Relaxed structures: SrPbZr2O6

A uniaxial stress strained SrPbZr2O6 along [010]. Positive strain is tensile. Indices refer to the conventional cell of the ordered crystal (Pmm2). The atoms and the rest of the lattice relaxed, so that the only stress is the imposed one.

SrPbZr2O6 (Pmm2), -1.2% uniaxial strain along [010], relaxed in PBE (VASP):
{"group": "Pmm2", "cell": {"a": 4.162, "b": 8.249, "c": 4.302}, "sites": [["O", "1c", 0.5, 0, 0.495], ["O", "1d", 0.5, 0.5, 0.5246], ["O", "2g", 0, 0.2517, 0.5067], ["O", "2h", 0.5, 0.2319, 0.9764], ["Pb", "1b", 0, 0.5, 0.8543], ["Sr", "1a", 0, 0, 0.9018], ["Zr", "2h", 0.5, 0.2473, 0.4389]]}

SrPbZr2O6 (Pmm2), -2.4% uniaxial strain along [010], relaxed in PBE (VASP):
{"group": "Pmm2", "cell": {"a": 4.164, "b": 8.148, "c": 4.344}, "sites": [["O", "1c", 0.5, 0, 0.5016], ["O", "1d", 0.5, 0.5, 0.5302], ["O", "2g", 0, 0.2519, 0.5057], ["O", "2h", 0.5, 0.2326, 0.978], ["Pb", "1b", 0, 0.5, 0.8551], ["Sr", "1a", 0, 0, 0.8963], ["Zr", "2h", 0.5, 0.2478, 0.4345]]}

SrPbZr2O6 (Pmm2), -3.6% uniaxial strain along [010], relaxed in PBE (VASP):
{"group": "Pmm2", "cell": {"a": 4.159, "b": 8.048, "c": 4.406}, "sites": [["O", "1c", 0.5, 0, 0.5094], ["O", "1d", 0.5, 0.5, 0.5364], ["O", "2g", 0, 0.2523, 0.5053], ["O", "2h", 0.5, 0.2328, 0.981], ["Pb", "1b", 0, 0.5, 0.854], ["Sr", "1a", 0, 0, 0.8894], ["Zr", "2h", 0.5, 0.2481, 0.4288]]}

SrPbZr2O6 (Pmm2), -3.6% uniaxial strain along [010], other dimensions held, relaxed in PBE (VASP):
{"group": "Pmm2", "cell": {"a": 4.158, "b": 8.048, "c": 4.272}, "sites": [["O", "1c", 0.5, 0, 0.5002], ["O", "1d", 0.5, 0.5, 0.5353], ["O", "2g", 0, 0.2518, 0.4997], ["O", "2h", 0.5, 0.2334, 0.9716], ["Pb", "1b", 0, 0.5, 0.8652], ["Sr", "1a", 0, 0, 0.904], ["Zr", "2h", 0.5, 0.2485, 0.4361]]}
